Relaxed structures: Ru3CoAl4

Films of Ru3CoAl4 with (100) faces were cut to different thicknesses. Each has the bulk's composition, and bare surfaces. Indices refer to the conventional cell of the ordered crystal (I4/mmm). On the cubic axes of the simpler crystal in which Co and Ru aren't told apart, (100) is of the type {110}. The in-plane lattice was held at the bulk's, and all atoms relaxed.

Ru3CoAl4 (I4/mmm), relaxed in r2SCAN+rVV10:
{"group": "I4/mmm", "cell": {"a": 4.155, "c": 11.806}, "sites": [["Al", "8g", 0, 0.5, 0.1225], ["Co", "2a", 0, 0, 0], ["Ru", "2b", 0, 0, 0.5], ["Ru", "4e", 0, 0, 0.2492]]}

The (100) surface of Ru3CoAl4 (I4/mmm), 4.2 Å film, spin-polarized, relaxed in r2SCAN:
16
Lattice="11.8291 0 0 0 4.1639 0 0 0 15.0781" pbc="T T F"
Al 1.624 0 6.376
Al 10.205 0 6.376
Al 4.376 0 6.534
Al 7.453 0 6.534
Ru 3.027 2.082 6.46
Ru 8.803 2.082 6.46
Ru 0 2.082 6.609
Co 5.915 2.082 6.864
Co 0 0 8.214
Ru 5.915 0 8.469
Al 1.538 2.082 8.545
Al 10.291 2.082 8.545
Ru 2.888 0 8.618
Ru 8.941 0 8.618
Al 4.29 2.082 8.702
Al 7.539 2.082 8.702

The (100) surface of Ru3CoAl4 (I4/mmm), 4.2 Å film, spin-polarized, relaxed in PBEsol:
16
Lattice="11.8084 0 0 0 4.1562 0 0 0 15.0781" pbc="T T F"
Al 1.574 0 6.366
Al 4.369 0 6.435
Al 7.439 0 6.435
Al 10.235 0 6.366
Ru 3.001 2.078 6.498
Ru 8.807 2.078 6.498
Ru 0 2.078 6.706
Co 5.904 2.078 6.84
Co 0 0 8.238
Ru 5.904 0 8.372
Ru 2.903 0 8.58
Ru 8.906 0 8.58
Al 1.535 2.078 8.644
Al 10.273 2.078 8.644
Al 4.331 2.078 8.712
Al 7.478 2.078 8.712

The (100) surface of Ru3CoAl4 (I4/mmm), 4.2 Å film, spin-polarized, relaxed in r2SCAN+rVV10:
16
Lattice="11.8089 0 0 0 4.1545 0 0 0 15.0781" pbc="T T F"
Al 1.619 0 6.371
Al 10.19 0 6.371
Al 4.372 0 6.525
Al 7.437 0 6.525
Ru 3.02 2.077 6.465
Ru 8.788 2.077 6.465
Ru 0 2.077 6.612
Co 5.904 2.077 6.866
Co 0 0 8.212
Ru 5.904 0 8.466
Ru 2.884 0 8.613
Ru 8.925 0 8.613
Al 1.533 2.077 8.553
Al 10.276 2.077 8.553
Al 4.286 2.077 8.707
Al 7.523 2.077 8.707

The (100) surface of Ru3CoAl4 (I4/mmm), 6.2 Å film, spin-polarized, relaxed in r2SCAN:
24
Lattice="11.8291 0 0 0 4.1639 0 0 0 17.1561" pbc="T T F"
Al 1.474 0 6.521
Al 4.425 0 6.506
Al 7.404 0 6.506
Al 10.355 0 6.521
Ru 0 2.082 6.507
Ru 3.003 2.082 6.473
Co 5.915 2.082 6.509
Ru 8.826 2.082 6.473
Co 0 0 8.578
Ru 2.936 0 8.578
Ru 5.915 0 8.578
Ru 8.893 0 8.578
Al 1.453 2.082 8.578
Al 4.391 2.082 8.578
Al 7.438 2.082 8.578
Al 10.377 2.082 8.578
Al 1.474 0 10.636
Al 10.355 0 10.636
Ru 0 2.082 10.65
Co 5.915 2.082 10.647
Al 4.425 0 10.65
Al 7.404 0 10.65
Ru 3.003 2.082 10.683
Ru 8.826 2.082 10.683

The (100) surface of Ru3CoAl4 (I4/mmm), 6.2 Å film, spin-polarized, relaxed in PBEsol:
24
Lattice="11.8084 0 0 0 4.1562 0 0 0 17.1561" pbc="T T F"
Al 1.471 0 6.508
Al 4.45 0 6.482
Al 7.358 0 6.482
Al 10.337 0 6.508
Ru 0 2.078 6.544
Ru 2.988 2.078 6.509
Ru 8.82 2.078 6.509
Co 5.904 2.078 6.631
Co 0 0 8.578
Ru 2.946 0 8.578
Ru 5.904 0 8.578
Ru 8.863 0 8.578
Al 1.458 2.078 8.578
Al 4.408 2.078 8.578
Al 7.401 2.078 8.578
Al 10.35 2.078 8.578
Co 5.904 2.078 10.525
Al 1.471 0 10.648
Al 10.337 0 10.648
Ru 0 2.078 10.612
Ru 2.988 2.078 10.647
Ru 8.82 2.078 10.647
Al 4.45 0 10.674
Al 7.358 0 10.674

The (100) surface of Ru3CoAl4 (I4/mmm), 6.2 Å film, spin-polarized, relaxed in r2SCAN+rVV10:
24
Lattice="11.8089 0 0 0 4.1545 0 0 0 17.1561" pbc="T T F"
Al 1.472 0 6.52
Al 4.42 0 6.504
Al 7.389 0 6.504
Al 10.336 0 6.52
Ru 0 2.077 6.51
Ru 2.998 2.077 6.476
Co 5.904 2.077 6.513
Ru 8.811 2.077 6.476
Co 0 0 8.578
Ru 2.932 0 8.578
Ru 5.904 0 8.578
Ru 8.877 0 8.578
Al 1.45 2.077 8.578
Al 4.385 2.077 8.578
Al 7.424 2.077 8.578
Al 10.358 2.077 8.578
Al 1.472 0 10.636
Al 10.336 0 10.636
Ru 0 2.077 10.646
Co 5.904 2.077 10.643
Al 4.42 0 10.652
Al 7.389 0 10.652
Ru 2.998 2.077 10.68
Ru 8.811 2.077 10.68

The (100) surface of Ru3CoAl4 (I4/mmm), 8.3 Å film, relaxed in r2SCAN:
32
Lattice="11.8291 0 0 0 4.1639 0 0 0 19.2342" pbc="T T F"
Al 1.475 0 6.521
Al 4.468 0 6.511
Al 7.361 0 6.511
Al 10.354 0 6.521
Ru 0 2.082 6.51
Ru 3.004 2.082 6.475
Ru 8.825 2.082 6.475
Co 5.915 2.082 6.613
Al 1.466 2.082 8.549
Al 10.363 2.082 8.549
Co 0 0 8.58
Ru 2.948 0 8.589
Ru 5.915 0 8.611
Ru 8.881 0 8.589
Al 4.442 2.082 8.592
Al 7.387 2.082 8.592
Al 1.473 0 10.642
Al 10.356 0 10.642
Ru 0 2.082 10.623
Ru 2.966 2.082 10.645
Ru 8.863 2.082 10.645
Al 4.448 0 10.685
Al 7.381 0 10.685
Co 5.915 2.082 10.654
Co 0 0 12.621
Ru 5.915 0 12.725
Al 1.447 2.082 12.723
Al 4.44 2.082 12.713
Al 7.389 2.082 12.713
Al 10.382 2.082 12.723
Ru 2.91 0 12.759
Ru 8.919 0 12.759

The (100) surface of Ru3CoAl4 (I4/mmm), 8.3 Å film, relaxed in PBEsol:
32
Lattice="11.8084 0 0 0 4.1562 0 0 0 19.2342" pbc="T T F"
Al 1.47 0 6.495
Al 4.472 0 6.479
Al 7.336 0 6.479
Al 10.339 0 6.495
Ru 0 2.078 6.528
Ru 2.997 2.078 6.514
Ru 8.812 2.078 6.514
Co 5.904 2.078 6.636
Co 0 0 8.575
Ru 2.951 0 8.583
Ru 5.904 0 8.601
Ru 8.857 0 8.583
Al 1.457 2.078 8.564
Al 4.441 2.078 8.611
Al 7.367 2.078 8.611
Al 10.352 2.078 8.564
Al 1.463 0 10.623
Al 10.345 0 10.623
Ru 0 2.078 10.633
Al 4.448 0 10.67
Al 7.361 0 10.67
Ru 2.953 2.078 10.651
Co 5.904 2.078 10.659
Ru 8.855 2.078 10.651
Co 0 0 12.598
Ru 2.908 0 12.721
Ru 5.904 0 12.707
Ru 8.901 0 12.721
Al 4.434 2.078 12.739
Al 7.374 2.078 12.739
Al 1.432 2.078 12.755
Al 10.376 2.078 12.755

The (100) surface of Ru3CoAl4 (I4/mmm), 8.3 Å film, relaxed in r2SCAN+rVV10:
32
Lattice="11.8089 0 0 0 4.1545 0 0 0 19.2342" pbc="T T F"
Al 1.472 0 6.521
Al 4.462 0 6.509
Al 7.347 0 6.509
Al 10.337 0 6.521
Ru 0 2.077 6.514
Ru 2.999 2.077 6.483
Ru 8.81 2.077 6.483
Co 5.904 2.077 6.62
Co 0 0 8.58
Ru 2.944 0 8.589
Ru 5.904 0 8.612
Ru 8.865 0 8.589
Al 1.462 2.077 8.553
Al 4.436 2.077 8.597
Al 7.373 2.077 8.597
Al 10.347 2.077 8.553
Al 1.469 0 10.637
Al 10.34 0 10.637
Ru 0 2.077 10.623
Ru 2.96 2.077 10.645
Ru 8.849 2.077 10.645
Al 4.442 0 10.681
Al 7.367 0 10.681
Co 5.904 2.077 10.654
Co 0 0 12.615
Ru 5.904 0 12.72
Al 1.442 2.077 12.725
Al 4.432 2.077 12.713
Al 7.377 2.077 12.713
Al 10.367 2.077 12.725
Ru 2.905 0 12.751
Ru 8.903 0 12.751

The (100) surface of Ru3CoAl4 (I4/mmm), 10.4 Å film, relaxed in r2SCAN:
40
Lattice="11.8291 0 0 0 4.1639 0 0 0 21.3122" pbc="T T F"
Al 1.476 0 6.526
Al 4.462 0 6.509
Al 7.367 0 6.509
Al 10.354 0 6.526
Ru 0 2.082 6.518
Ru 3.002 2.082 6.492
Ru 8.827 2.082 6.492
Co 5.915 2.082 6.607
Co 0 0 8.583
Ru 2.944 0 8.595
Ru 5.915 0 8.593
Ru 8.885 0 8.595
Al 1.454 2.082 8.559
Al 4.449 2.082 8.591
Al 7.38 2.082 8.591
Al 10.375 2.082 8.559
Al 1.449 0 10.656
Al 4.459 0 10.656
Al 7.37 0 10.656
Al 10.38 0 10.656
Ru 0 2.082 10.656
Ru 2.961 2.082 10.656
Co 5.915 2.082 10.656
Ru 8.868 2.082 10.656
Co 0 0 12.729
Ru 2.944 0 12.717
Ru 5.915 0 12.719
Ru 8.885 0 12.717
Al 4.449 2.082 12.721
Al 7.38 2.082 12.721
Al 1.454 2.082 12.754
Al 10.375 2.082 12.754
Co 5.915 2.082 14.705
Al 1.476 0 14.786
Al 4.462 0 14.804
Al 7.367 0 14.804
Al 10.354 0 14.786
Ru 0 2.082 14.794
Ru 3.002 2.082 14.82
Ru 8.827 2.082 14.82

The (100) surface of Ru3CoAl4 (I4/mmm), 10.4 Å film, relaxed in PBEsol:
40
Lattice="11.8084 0 0 0 4.1562 0 0 0 21.3122" pbc="T T F"
Al 1.469 0 6.501
Al 4.467 0 6.482
Al 7.342 0 6.482
Al 10.339 0 6.501
Ru 0 2.078 6.53
Ru 2.995 2.078 6.516
Ru 8.813 2.078 6.516
Co 5.904 2.078 6.625
Co 0 0 8.588
Ru 2.944 0 8.587
Ru 5.904 0 8.593
Ru 8.864 0 8.587
Al 1.449 2.078 8.567
Al 4.443 2.078 8.602
Al 7.365 2.078 8.602
Al 10.36 2.078 8.567
Al 1.45 0 10.656
Al 4.449 0 10.656
Al 7.359 0 10.656
Al 10.358 0 10.656
Ru 0 2.078 10.656
Ru 2.951 2.078 10.656
Co 5.904 2.078 10.656
Ru 8.858 2.078 10.656
Co 0 0 12.724
Ru 2.944 0 12.725
Ru 5.904 0 12.719
Ru 8.864 0 12.725
Al 1.449 2.078 12.745
Al 4.443 2.078 12.71
Al 7.365 2.078 12.71
Al 10.36 2.078 12.745
Co 5.904 2.078 14.687
Al 1.469 0 14.811
Al 4.467 0 14.831
Al 7.342 0 14.831
Al 10.339 0 14.811
Ru 0 2.078 14.782
Ru 2.995 2.078 14.796
Ru 8.813 2.078 14.796

The (100) surface of Ru3CoAl4 (I4/mmm), 10.4 Å film, relaxed in r2SCAN+rVV10:
40
Lattice="11.8089 0 0 0 4.1545 0 0 0 21.3122" pbc="T T F"
Al 1.473 0 6.528
Al 4.457 0 6.509
Al 7.352 0 6.509
Al 10.336 0 6.528
Ru 0 2.077 6.524
Ru 2.997 2.077 6.501
Ru 8.812 2.077 6.501
Co 5.904 2.077 6.614
Co 0 0 8.587
Ru 2.94 0 8.598
Ru 5.904 0 8.597
Ru 8.869 0 8.598
Al 1.45 2.077 8.563
Al 4.443 2.077 8.596
Al 7.366 2.077 8.596
Al 10.359 2.077 8.563
Al 1.445 0 10.656
Al 4.452 0 10.656
Al 7.357 0 10.656
Al 10.363 0 10.656
Ru 0 2.077 10.656
Ru 2.955 2.077 10.656
Co 5.904 2.077 10.656
Ru 8.853 2.077 10.656
Co 0 0 12.725
Ru 2.94 0 12.714
Ru 5.904 0 12.716
Ru 8.869 0 12.714
Al 1.45 2.077 12.749
Al 4.443 2.077 12.716
Al 7.366 2.077 12.716
Al 10.359 2.077 12.749
Co 5.904 2.077 14.699
Al 1.473 0 14.784
Al 4.457 0 14.803
Al 7.352 0 14.803
Al 10.336 0 14.784
Ru 0 2.077 14.788
Ru 2.997 2.077 14.811
Ru 8.812 2.077 14.811
